Monoclinic In2Se3S2 from first principles

This crystal was modelled from Ga2Se5 (I4/m) by replacing 40% of the Se by S in an ordered pattern, then replacing Ga by In.

The geometry is from HSE06 (VASP, 450 eV cutoff) under symmetry constraints. Values from r2SCAN (VASP), the machine-learned potential PET-OMAD-S and r2SCAN+D3(BJ) (GPAW) follow a separate relaxation.

Computing times, on virtual CPUs of a shared AMD EPYC server
Method | k-points | One run
HSE06 (VASP) | 2×2×2 | not given
r2SCAN (VASP) | 5×5×5 | not given
r2SCAN+D3(BJ) (GPAW) | 5×5×5 | 3.5 min on 8 CPUs
RS-DDH (VASP) | 3×3×3 | not given
PET-OMAD-S | n/a | under 1 s on 1 CPU
One run is the wall time to compute the 7-atom cell from scratch, at fixed geometry with those k-points, plus any analysis of its bands, orbitals and charges, which differs between methods. One run of RS-DDH (VASP) leaves out the run for its permittivity. Semilocal runs correct the energies, forces and stresses of HSE06 (VASP) for a coarse k-mesh, and a single run's time leaves them out.

The formation energy's elemental references include the S8 molecule. The HSE06 k-mesh is coarse, which can put its gap about 0.1 eV off.

Property | HSE06 | r2SCAN | PET-OMAD-S | r2SCAN+D3(BJ)
Band gap (eV) | 2.44 | 1.88 | n/a | 1.84
Formation energy (eV/atom) | −0.375 | −0.440 | −0.335 | −0.480
Volume per atom (Å³) | 26.81 | 26.50 | 25.13 | 25.37
Bulk modulus (GPa) | 19 | 24 | 26 | n/a
Harmonic-mean electron mass (m_e) | n/a | n/a | n/a | 0.245
Shear modulus (GPa) | 16 | 18 | 21 | n/a

In HSE06 the gap is indirect.

At 0 K, PBEsol in the program VASP finds no imaginary vibration at the zone centre.

The crystal is monoclinic (Cm). Its primitive cell in JSON:
{"lattice_angstrom": [[-3.6855, 3.69, 3.4583], [3.6855, -3.69, 3.4583], [3.677, 3.6815, -3.4583]], "species": ["In", "In", "Se", "Se", "Se", "S", "S"], "fractional": [[0.7496, 0.2578, 0.5076], [0.2498, 0.7581, 0.5076], [0.0, 0.998, 0.998], [0.6974, 0.8264, 0.5238], [0.8256, 0.3056, 0.1312], [0.3157, 0.1643, 0.48], [0.162, 0.6898, 0.8518]]}

In has 2 S at 2.48 to 2.49 and 2 Se at 2.62 to 2.63 Å.